Relaxed structures: In4P3As

In In4P3As, a fraction x of the In atoms was replaced by Al. Every composition used one cell of 8 atoms with 4 of these sites, and the atoms and the lattice relaxed.

In4P3As (Amm2), relaxed in revTPSS (VASP):
{"group": "Amm2", "cell": {"a": 4.223, "b": 8.444, "c": 11.929}, "sites": [["As", "2b", 0.5, 0, 0.6253], ["In", "2a", 0, 0, 0.0004], ["In", "2a", 0, 0, 0.4957], ["In", "4e", 0.5, 0.2456, 0.2519], ["P", "2b", 0.5, 0, 0.1248], ["P", "4d", 0, 0.2493, 0.875]]}

AlIn3P3As (Amm2), relaxed in PBEsol (GPAW):
{"group": "Amm2", "cell": {"a": 4.116, "b": 8.232, "c": 11.632}, "sites": [["Al", "2a", 0, 0, 0.0007], ["As", "2b", 0.5, 0, 0.6253], ["In", "2a", 0, 0, 0.4944], ["In", "4e", 0.5, 0.2444, 0.2522], ["P", "2b", 0.5, 0, 0.1148], ["P", "4d", 0, 0.2386, 0.8802]]}

Al2In2P3As (Amm2), relaxed in PBEsol (GPAW):
{"group": "Amm2", "cell": {"a": 4.051, "b": 8.074, "c": 11.424}, "sites": [["Al", "2a", 0, 0, 0.0007], ["Al", "2a", 0, 0, 0.4953], ["As", "2b", 0.5, 0, 0.6146], ["In", "4e", 0.5, 0.2456, 0.2522], ["P", "2b", 0.5, 0, 0.1142], ["P", "4d", 0, 0.2493, 0.8854]]}

Al2In2P3As (Amm2), relaxed in revTPSS (VASP):
{"group": "Amm2", "cell": {"a": 4.064, "b": 8.095, "c": 11.495}, "sites": [["Al", "2a", 0, 0, 0.0006], ["Al", "2a", 0, 0, 0.4955], ["As", "2b", 0.5, 0, 0.6138], ["In", "4e", 0.5, 0.2456, 0.2522], ["P", "2b", 0.5, 0, 0.1129], ["P", "4d", 0, 0.2494, 0.8864]]}

Al3InP3As (Amm2), relaxed in PBEsol (GPAW):
{"group": "Amm2", "cell": {"a": 3.972, "b": 7.968, "c": 11.228}, "sites": [["Al", "2a", 0, 0, 0.0001], ["Al", "4e", 0.5, 0.2438, 0.2522], ["As", "2b", 0.5, 0, 0.6368], ["In", "2a", 0, 0, 0.4947], ["P", "2b", 0.5, 0, 0.1247], ["P", "4d", 0, 0.2391, 0.8697]]}

Al4P3As (Amm2), relaxed in PBEsol (GPAW):
{"group": "Amm2", "cell": {"a": 3.911, "b": 7.818, "c": 11.048}, "sites": [["Al", "2a", 0, 0, 0.0004], ["Al", "2a", 0, 0, 0.4953], ["Al", "4e", 0.5, 0.245, 0.2522], ["As", "2b", 0.5, 0, 0.6253], ["P", "2b", 0.5, 0, 0.1247], ["P", "4d", 0, 0.2494, 0.8749]]}

Al4P3As (Amm2), relaxed in revTPSS (VASP):
{"group": "Amm2", "cell": {"a": 3.913, "b": 7.824, "c": 11.057}, "sites": [["Al", "2a", 0, 0, 0.0004], ["Al", "2a", 0, 0, 0.4954], ["Al", "4e", 0.5, 0.2451, 0.2521], ["As", "2b", 0.5, 0, 0.6253], ["P", "2b", 0.5, 0, 0.1247], ["P", "4d", 0, 0.2495, 0.8749]]}
